Relaxed structures: Sc5IrIn4

In Sc5IrIn4, every Sc atom was replaced by Zr, Lu or Hf. Each began in the structure of Sc5IrIn4, and the atoms and the lattice relaxed within its symmetry.

Zr5IrIn4 (P4/mmm), relaxed in PBEsol (VASP):
{"group": "P4/mmm", "cell": {"a": 3.079, "c": 21.539}, "sites": [["In", "2h", 0.5, 0.5, 0.1032], ["In", "2h", 0.5, 0.5, 0.3097], ["Ir", "1d", 0.5, 0.5, 0.5], ["Zr", "1a", 0, 0, 0], ["Zr", "2g", 0, 0, 0.2058], ["Zr", "2g", 0, 0, 0.4166]]}

Lu5IrIn4 (P4/mmm), relaxed in PBEsol (VASP):
{"group": "P4/mmm", "cell": {"a": 3.327, "c": 20.701}, "sites": [["In", "2h", 0.5, 0.5, 0.1042], ["In", "2h", 0.5, 0.5, 0.3116], ["Ir", "1d", 0.5, 0.5, 0.5], ["Lu", "1a", 0, 0, 0], ["Lu", "2g", 0, 0, 0.2083], ["Lu", "2g", 0, 0, 0.4212]]}

Hf5IrIn4 (P4/mmm), relaxed in PBEsol (VASP):
{"group": "P4/mmm", "cell": {"a": 3.047, "c": 21.517}, "sites": [["Hf", "1a", 0, 0, 0], ["Hf", "2g", 0, 0, 0.2061], ["Hf", "2g", 0, 0, 0.4171], ["In", "2h", 0.5, 0.5, 0.1033], ["In", "2h", 0.5, 0.5, 0.3102], ["Ir", "1d", 0.5, 0.5, 0.5]]}

Lu5IrIn4 (P4/mmm), held on the lattice of Sc5IrIn4, relaxed in r2SCAN (VASP):
{"group": "P4/mmm", "cell": {"a": 3.21, "c": 20.618}, "sites": [["In", "2h", 0.5, 0.5, 0.1037], ["In", "2h", 0.5, 0.5, 0.3103], ["Ir", "1d", 0.5, 0.5, 0.5], ["Lu", "1a", 0, 0, 0], ["Lu", "2g", 0, 0, 0.2074], ["Lu", "2g", 0, 0, 0.4181]]}

Lu5IrIn4 (P4/mmm), held on the lattice of Sc5IrIn4, relaxed in PBEsol (VASP):
{"group": "P4/mmm", "cell": {"a": 3.181, "c": 20.329}, "sites": [["In", "2h", 0.5, 0.5, 0.1036], ["In", "2h", 0.5, 0.5, 0.31], ["Ir", "1d", 0.5, 0.5, 0.5], ["Lu", "1a", 0, 0, 0], ["Lu", "2g", 0, 0, 0.207], ["Lu", "2g", 0, 0, 0.4176]]}
